Relaxed structures: ReCl3

In ReCl3, one Cl atom in 18 (site 3 of 3) was replaced by F or S. All runs used one cell of 24 atoms, in which the atoms and the lattice relaxed.

ReCl3 (R-3m), relaxed in r2SCAN+rVV10:
{"group": "R-3m", "cell": {"a": 10.215, "c": 20.303}, "sites": [["Cl", "18h", 0.0196, 0.5098, 0.3902], ["Cl", "18h", 0.1058, 0.2117, 0.3886], ["Cl", "18h", 0.1059, 0.2118, 0.1657], ["Re", "18h", 0.0787, 0.1573, 0.2742]]}

ReCl3 (R-3m), relaxed in rVV10:
{"group": "R-3m", "cell": {"a": 10.411, "c": 19.634}, "sites": [["Cl", "18h", 0.0211, 0.5106, 0.3919], ["Cl", "18h", 0.1056, 0.2113, 0.1583], ["Cl", "18h", 0.1058, 0.2116, 0.392], ["Re", "18h", 0.0787, 0.1573, 0.2721]]}

F substituting for Cl (site 3 of 3) in ReCl3 (R-3m), 1 in 18, relaxed in r2SCAN+rVV10:
24
Lattice="5.0506 2.9613 6.6157 -5.1899 2.9964 6.7031 -0.0393 -5.8546 6.6157" pbc="T T T"
Re 1.156 -0.667 5.413
Cl -0.043 -2.747 5.451
Re -1.253 -0.67 5.463
Re -0.046 1.42 5.463
Cl 2.357 1.411 5.451
Cl -2.446 1.412 5.596
Cl 1.596 -0.921 7.729
Cl -1.634 -0.973 7.788
Cl 0.025 1.902 7.788
Cl -0.159 -3.936 9.882
Cl -3.652 2.109 9.908
Cl 3.329 2.106 9.882
Cl 3.449 -1.992 9.983
Cl -3.532 -1.99 10.062
Cl -0.043 4.054 10.062
Cl -0.045 -1.797 12.173
Cl 1.534 0.938 12.173
Cl -1.748 1.009 12.157
Cl -2.497 -1.338 14.428
Cl -0.09 2.832 14.428
Re -0.11 -1.305 14.486
F 1.965 -1.134 14.479
Re 1.075 0.748 14.486
Re -1.33 0.768 14.481

F substituting for Cl (site 3 of 3) in ReCl3 (R-3m), 1 in 18, relaxed in rVV10:
24
Lattice="5.1837 3.0646 6.2763 -5.2623 3.0382 6.3382 -0.0621 -6.0215 6.2763" pbc="T T T"
Cl -0.034 -2.788 5.1
Re -1.268 -0.689 5.126
Re 1.185 -0.684 5.062
Re -0.037 1.442 5.126
Cl 2.398 1.424 5.1
Cl -2.467 1.424 5.295
Cl 1.637 -0.945 7.41
Cl -1.665 -1.02 7.474
Cl 0.051 1.951 7.474
Cl -0.206 -4.075 9.174
Cl -3.697 2.135 9.156
Cl 3.426 2.216 9.174
Cl -3.613 -2.087 9.733
Cl 3.523 -2.034 9.673
Cl 0.001 4.172 9.733
Cl -1.744 1.007 11.415
Cl -0.005 -1.872 11.451
Cl 1.618 0.94 11.451
Cl -2.499 -1.375 13.716
Cl -0.059 2.851 13.716
Re -0.079 -1.352 13.786
F 2.034 -1.174 13.787
Re 1.131 0.744 13.786
Re -1.321 0.762 13.772

S substituting for Cl (site 3 of 3) in ReCl3 (R-3m), 1 in 18, spin-polarized, relaxed in r2SCAN+rVV10:
24
Lattice="5.0787 3.0174 6.5938 -5.1617 2.9801 6.6685 -0.0738 -5.907 6.5938" pbc="T T T"
Re -1.265 -0.663 5.434
Re 1.146 -0.662 5.412
Re -0.059 1.427 5.434
Cl -0.061 -2.741 5.458
Cl -2.459 1.42 5.515
Cl 2.343 1.423 5.458
Cl 1.586 -0.915 7.72
Cl -1.654 -0.931 7.759
Cl -0.021 1.898 7.759
Cl -0.153 -3.991 9.828
Cl 3.379 2.128 9.828
Cl -3.613 2.086 9.878
Cl -3.541 -1.953 10.044
Cl 3.478 -2.008 9.959
Cl -0.079 4.043 10.044
Cl -0.173 -1.853 12.108
Cl -1.719 0.992 12.127
Cl 1.518 1.076 12.108
S 2.246 -1.297 14.312
Re -0.052 -1.382 14.443
Cl -2.512 -1.314 14.383
Re -1.271 0.734 14.435
Re 1.171 0.736 14.443
Cl -0.119 2.832 14.383

S substituting for Cl (site 3 of 3) in ReCl3 (R-3m), 1 in 18, spin-polarized, relaxed in rVV10:
24
Lattice="5.1862 3.0875 6.352 -5.2489 3.0304 6.4157 -0.0808 -6.0351 6.352" pbc="T T T"
Cl -0.059 -2.781 5.219
Re -1.286 -0.678 5.19
Re 1.171 -0.676 5.169
Cl 2.379 1.442 5.219
Re -0.056 1.453 5.19
Cl -2.489 1.437 5.28
Cl -1.683 -0.956 7.543
Cl 1.616 -0.933 7.508
Cl -0.013 1.936 7.543
Cl -0.16 -4.092 9.309
Cl -3.669 2.118 9.348
Cl 3.463 2.185 9.309
Cl 3.555 -2.052 9.758
Cl -3.613 -2.017 9.826
Cl -0.06 4.138 9.826
Cl -0.172 -1.9 11.587
Cl -1.734 1.001 11.604
Cl 1.559 1.099 11.587
S 2.289 -1.321 13.793
Cl -2.538 -1.337 13.889
Re -1.279 0.739 13.945
Cl -0.111 2.866 13.889
Re -0.038 -1.414 13.952
Re 1.206 0.74 13.952
